Relaxed structures: Ti4Nb3Pt2

One point defect at a time was put into Ti4Nb3Pt2: Ti vacancy (next to 4 Nb, 4 Pt and 6 Ti); Nb vacancy (14-fold site); H interstitial. The perfect cell has 36 atoms. Its lattice was held, and the atoms relaxed.

Ti4Nb3Pt2 (P-3m1), relaxed in PBEsol:
{"group": "P-3m1", "cell": {"a": 4.423, "c": 8.399}, "sites": [["Nb", "1a", 0, 0, 0], ["Nb", "2d", "1/3", "2/3", 0.4465], ["Pt", "2d", "1/3", "2/3", 0.7775], ["Ti", "2c", 0, 0, 0.3262], ["Ti", "2d", "1/3", "2/3", 0.1038]]}

A neutral Ti vacancy (next to 4 Nb, 4 Pt and 6 Ti) in Ti4Nb3Pt2 (P-3m1), 36-atom cell, relaxed in r2SCAN:
{"group": "P3m1", "cell": {"a": 8.9, "c": 8.497}, "sites": [["Nb", "1a", 0, 0, 0.5527], ["Nb", "1b", "1/3", "2/3", 0.4335], ["Nb", "1c", "2/3", "1/3", 0.9977], ["Nb", "3d", 0.0018, 0.5009, 0.5522], ["Nb", "3d", 0.1784, 0.3567, 0.0066], ["Nb", "3d", 0.3325, 0.1662, 0.4474], ["Pt", "1a", 0, 0, 0.2172], ["Pt", "1b", "1/3", "2/3", 0.772], ["Pt", "3d", 0.3297, 0.1648, 0.7805], ["Pt", "3d", 0.5027, 0.0053, 0.2233], ["Ti", "1a", 0, 0, 0.8948], ["Ti", "1c", "2/3", "1/3", 0.3256], ["Ti", "1c", "2/3", "1/3", 0.6728], ["Ti", "3d", 0.1676, 0.3353, 0.3274], ["Ti", "3d", 0.1681, 0.3361, 0.6749], ["Ti", "3d", 0.3308, 0.1654, 0.102], ["Ti", "3d", 0.501, 0.002, 0.8956]]}

A neutral Ti vacancy (next to 4 Nb, 4 Pt and 6 Ti) in Ti4Nb3Pt2 (P-3m1), 36-atom cell, relaxed in PBEsol:
{"group": "P3m1", "cell": {"a": 8.845, "c": 8.399}, "sites": [["Nb", "1a", 0, 0, 0.434], ["Nb", "1b", "1/3", "2/3", 0.998], ["Nb", "1c", "2/3", "1/3", 0.5533], ["Nb", "3d", 0.1659, 0.3319, 0.5526], ["Nb", "3d", 0.314, 0.157, 0.006], ["Nb", "3d", 0.5004, 0.0008, 0.4472], ["Pt", "1a", 0, 0, 0.7726], ["Pt", "1c", "2/3", "1/3", 0.2194], ["Pt", "3d", 0.1686, 0.3372, 0.2232], ["Pt", "3d", 0.5014, 0.0027, 0.7796], ["Ti", "1b", "1/3", "2/3", 0.3245], ["Ti", "1b", "1/3", "2/3", 0.6734], ["Ti", "1c", "2/3", "1/3", 0.8952], ["Ti", "3d", 0.1671, 0.3342, 0.8959], ["Ti", "3d", 0.3307, 0.1654, 0.6753], ["Ti", "3d", 0.332, 0.166, 0.3267], ["Ti", "3d", 0.5014, 0.0028, 0.1021]]}

A neutral Nb vacancy (14-fold site) in Ti4Nb3Pt2 (P-3m1), 36-atom cell, relaxed in r2SCAN:
{"group": "P3m1", "cell": {"a": 8.9, "c": 8.497}, "sites": [["Nb", "1a", 0, 0, 0.5502], ["Nb", "1c", "2/3", "1/3", 0.9962], ["Nb", "3d", 0.0207, 0.5103, 0.5443], ["Nb", "3d", 0.1666, 0.3333, 0.0028], ["Nb", "3d", 0.3361, 0.168, 0.4477], ["Pt", "1a", 0, 0, 0.2239], ["Pt", "1b", "1/3", "2/3", 0.7854], ["Pt", "3d", 0.3344, 0.1672, 0.7768], ["Pt", "3d", 0.5018, 0.0035, 0.2192], ["Ti", "1a", 0, 0, 0.8972], ["Ti", "1b", "1/3", "2/3", 0.1143], ["Ti", "1c", "2/3", "1/3", 0.3312], ["Ti", "1c", "2/3", "1/3", 0.6717], ["Ti", "3d", 0.0011, 0.5006, 0.8941], ["Ti", "3d", 0.1673, 0.3346, 0.6779], ["Ti", "3d", 0.171, 0.3421, 0.3273], ["Ti", "3d", 0.3333, 0.1667, 0.1045]]}

A neutral Nb vacancy (14-fold site) in Ti4Nb3Pt2 (P-3m1), 36-atom cell, relaxed in PBEsol:
{"group": "P3m1", "cell": {"a": 8.845, "c": 8.399}, "sites": [["Nb", "1b", "1/3", "2/3", 0.9959], ["Nb", "1c", "2/3", "1/3", 0.5508], ["Nb", "3d", 0.0022, 0.5011, 0.4469], ["Nb", "3d", 0.157, 0.314, 0.5456], ["Nb", "3d", 0.3334, 0.1667, 0.003], ["Pt", "1a", 0, 0, 0.7852], ["Pt", "1c", "2/3", "1/3", 0.2244], ["Pt", "3d", 0.0009, 0.5005, 0.7766], ["Pt", "3d", 0.1688, 0.3376, 0.219], ["Ti", "1a", 0, 0, 0.1142], ["Ti", "1b", "1/3", "2/3", 0.3313], ["Ti", "1b", "1/3", "2/3", 0.6713], ["Ti", "1c", "2/3", "1/3", 0.897], ["Ti", "3d", 0.1661, 0.3323, 0.8938], ["Ti", "3d", 0.324, 0.162, 0.3275], ["Ti", "3d", 0.332, 0.166, 0.6777], ["Ti", "3d", 0.5001, 0.0002, 0.1045]]}

A neutral H interstitial in Ti4Nb3Pt2 (P-3m1), 36-atom cell, relaxed in r2SCAN:
{"group": "C2", "cell": {"a": 15.416, "b": 8.9, "c": 8.497, "beta": 90.0}, "sites": [["H", "2b", 0, 0.8921, 0.5], ["Nb", "2a", 0, 0.0005, 0], ["Nb", "2a", 0, 0.5001, 0], ["Nb", "4c", 0.0833, 0.2496, 0.4468], ["Nb", "4c", 0.0849, 0.7462, 0.4445], ["Nb", "4c", 0.1671, 0.9996, 0.553], ["Nb", "4c", 0.1676, 0.4983, 0.5535], ["Nb", "4c", 0.25, 0.75, 0.9997], ["Pt", "4c", 0.0835, 0.2509, 0.7788], ["Pt", "4c", 0.0838, 0.7487, 0.7785], ["Pt", "4c", 0.1669, 0.9997, 0.2218], ["Pt", "4c", 0.167, 0.5, 0.2233], ["Ti", "4c", 0.0002, 0.4993, 0.6738], ["Ti", "4c", 0.0007, 0.0042, 0.6817], ["Ti", "4c", 0.0836, 0.7491, 0.1034], ["Ti", "4c", 0.0839, 0.251, 0.1032], ["Ti", "4c", 0.167, 0.5001, 0.8971], ["Ti", "4c", 0.167, 0.9994, 0.8967], ["Ti", "4c", 0.2491, 0.2497, 0.6744], ["Ti", "4c", 0.2499, 0.7493, 0.6726]]}

A neutral H interstitial in Ti4Nb3Pt2 (P-3m1), 36-atom cell, relaxed in PBEsol:
{"group": "C2", "cell": {"a": 15.32, "b": 8.845, "c": 8.399, "beta": 90.0}, "sites": [["H", "2b", 0, 0.1082, 0.5], ["Nb", "2a", 0, 0.4998, 0], ["Nb", "2a", 0, 0.9995, 0], ["Nb", "4c", 0.0833, 0.7503, 0.5537], ["Nb", "4c", 0.0851, 0.254, 0.556], ["Nb", "4c", 0.1669, 0.0005, 0.4466], ["Nb", "4c", 0.1676, 0.5018, 0.446], ["Nb", "4c", 0.25, 0.25, 0.0004], ["Pt", "4c", 0.0835, 0.749, 0.2215], ["Pt", "4c", 0.0837, 0.2513, 0.2219], ["Pt", "4c", 0.1669, 0.0003, 0.778], ["Pt", "4c", 0.167, 0.5, 0.7763], ["Ti", "4c", 0.0002, 0.5008, 0.3263], ["Ti", "4c", 0.0006, 0.9956, 0.3181], ["Ti", "4c", 0.0836, 0.2509, 0.8964], ["Ti", "4c", 0.0839, 0.749, 0.8965], ["Ti", "4c", 0.167, 0.4998, 0.103], ["Ti", "4c", 0.167, 0.0005, 0.1035], ["Ti", "4c", 0.249, 0.7503, 0.3257], ["Ti", "4c", 0.2499, 0.2507, 0.3274]]}
